Relaxed structures: Ga2NP

In Ga2NP at 5 GPa, every P atom was replaced by As or Sb. Each began in the structure of Ga2NP, and the atoms and the lattice relaxed at 5 GPa within its symmetry.

Ga2NAs (P3m1), at 5 GPa, relaxed in PBEsol (VASP):
{"group": "P3m1", "cell": {"a": 3.51, "c": 5.951}, "sites": [["As", "1b", "1/3", "2/3", 0.8643], ["Ga", "1a", 0, 0, 0.0517], ["Ga", "1b", "1/3", "2/3", 0.4579], ["N", "1a", 0, 0, 0.3762]]}

Ga2NSb (P3m1), at 5 GPa, relaxed in PBEsol (VASP):
{"group": "P3m1", "cell": {"a": 3.094, "c": 8.27}, "sites": [["Ga", "1a", 0, 0, 0.1369], ["Ga", "1b", "1/3", "2/3", 0.4562], ["N", "1a", 0, 0, 0.3752], ["Sb", "1b", "1/3", "2/3", 0.7817]]}
